Crystal record: TiNb5Cr2C4 (Pm)

This crystal was built from TiNb5W2C4 (Pm; itself made from Nb2C by substitution) by replacing W by Cr.

How was it computed?
PBEsol: plane-wave DFT (VASP), gave the structure
PET-OMat-S: machine-learned potential, relaxed for itself
r2SCAN: meta-GGA DFT (VASP), at the PBEsol geometry

Computing times, on virtual CPUs of a shared server
Method | k-points | One run
PBEsol (VASP) | 7×11×3 | 2.4 min on 8 CPUs
r2SCAN (VASP) | 7×11×3 | 2.9 min on 12 CPUs
PET-OMat-S | n/a | under 1 s on 1 CPU
One run is the wall time to compute the 12-atom cell from scratch, at fixed geometry with those k-points, plus any analysis of its bands, orbitals and charges, which differs between methods.

The density of states is a broadened average over interpolated bands, and can be 20% or more from the value at the Fermi level itself. The properties listed below are for a state with no moment on Cr. The formation energy's elemental references include diamond-cubic C.

Where are the atoms?
The crystal is monoclinic (Pm). Its primitive cell in POSCAR format:
TiNb5Cr2C4
1.0
-0.0073 -4.8016 0
0 0 -3.0364
10.3071 0.0163 0
C Ti Nb Cr
4 1 5 2
Direct
0.9956 0.5 0.3843
0.0172 0 0.6447
0.5205 0.5 0.8517
0.4922 0 0.1179
0.2423 0 0.4676
0.735 0 0.3004
0.7489 0.5 0.5594
0.751 0.5 0.0344
0.2545 0 0.938
0.2342 0.5 0.2035
0.2513 0.5 0.7044
0.7574 0 0.7938

What does the calculation predict?
Property | Method and value
Formation energy (eV/atom) | PBEsol gives −0.451, PET-OMat-S gives −0.397
Volume per atom (Å³) | PBEsol gives 12.52, PET-OMat-S gives 13.02
Bulk modulus (GPa) | PET-OMat-S gives 211
Density of states within 0.4 eV of E_F (states/eV per atom) | PBEsol gives 0.61, r2SCAN gives 0.54

It has no band gap in PBEsol, and the states at the Fermi level are mainly Cr d and Nb d.

What is known of its stability?
At 0 K, PET-OMat-S finds no imaginary vibration in a supercell of 48 atoms.